Relaxed structures: GaAl2N3

Hydrostatic pressure was applied to GaAl2N3. The atoms and the lattice relaxed at each pressure.

GaAl2N3 (Imm2), relaxed in r2SCAN+D3(BJ):
{"group": "Imm2", "cell": {"a": 3.113, "b": 9.335, "c": 4.396}, "sites": [["Al", "4d", 0, 0.1676, 0.0003], ["Ga", "2b", 0, 0.5, 0.9996], ["N", "2a", 0, 0, 0.7629], ["N", "4d", 0, 0.3292, 0.7434]]}

GaAl2N3 (Imm2), at 5 GPa, relaxed in r2SCAN:
{"group": "Imm2", "cell": {"a": 3.097, "b": 9.289, "c": 4.374}, "sites": [["Al", "4d", 0, 0.1676, 0.9997], ["Ga", "2b", 0, 0.5, 0.0005], ["N", "2a", 0, 0, 0.2371], ["N", "4d", 0, 0.3292, 0.2566]]}

GaAl2N3 (Imm2), at 5 GPa, relaxed in PBEsol:
{"group": "Imm2", "cell": {"a": 3.101, "b": 9.297, "c": 4.377}, "sites": [["Al", "4d", 0, 0.1676, 0.9996], ["Ga", "2b", 0, 0.5, 0.0004], ["N", "2a", 0, 0, 0.2378], ["N", "4d", 0, 0.3295, 0.2563]]}

GaAl2N3 (Imm2), at 10 GPa, relaxed in r2SCAN:
{"group": "Imm2", "cell": {"a": 3.076, "b": 9.224, "c": 4.343}, "sites": [["Al", "4d", 0, 0.1676, 0.9996], ["Ga", "2b", 0, 0.5, 0.0006], ["N", "2a", 0, 0, 0.237], ["N", "4d", 0, 0.3292, 0.2566]]}

GaAl2N3 (Imm2), at 10 GPa, relaxed in PBEsol:
{"group": "Imm2", "cell": {"a": 3.078, "b": 9.229, "c": 4.344}, "sites": [["Al", "4d", 0, 0.1676, 0.9996], ["Ga", "2b", 0, 0.5, 0.0005], ["N", "2a", 0, 0, 0.2377], ["N", "4d", 0, 0.3295, 0.2563]]}

GaAl2N3 (Imm2), at 20 GPa, relaxed in r2SCAN:
{"group": "Imm2", "cell": {"a": 3.037, "b": 9.108, "c": 4.287}, "sites": [["Al", "4d", 0, 0.1676, 0.0005], ["Ga", "2b", 0, 0.5, 0.9993], ["N", "2a", 0, 0, 0.7632], ["N", "4d", 0, 0.3292, 0.7433]]}

GaAl2N3 (Imm2), at 20 GPa, relaxed in PBEsol:
{"group": "Imm2", "cell": {"a": 3.039, "b": 9.109, "c": 4.286}, "sites": [["Al", "4d", 0, 0.1676, 0.9995], ["Ga", "2b", 0, 0.5, 0.0006], ["N", "2a", 0, 0, 0.2375], ["N", "4d", 0, 0.3294, 0.2564]]}

GaAl2N3 (Imm2), at 20 GPa, relaxed in r2SCAN+D3(BJ):
{"group": "Imm2", "cell": {"a": 3.03, "b": 9.087, "c": 4.277}, "sites": [["Al", "4d", 0, 0.1676, 0.0005], ["Ga", "2b", 0, 0.5, 0.9992], ["N", "2a", 0, 0, 0.7632], ["N", "4d", 0, 0.3292, 0.7433]]}
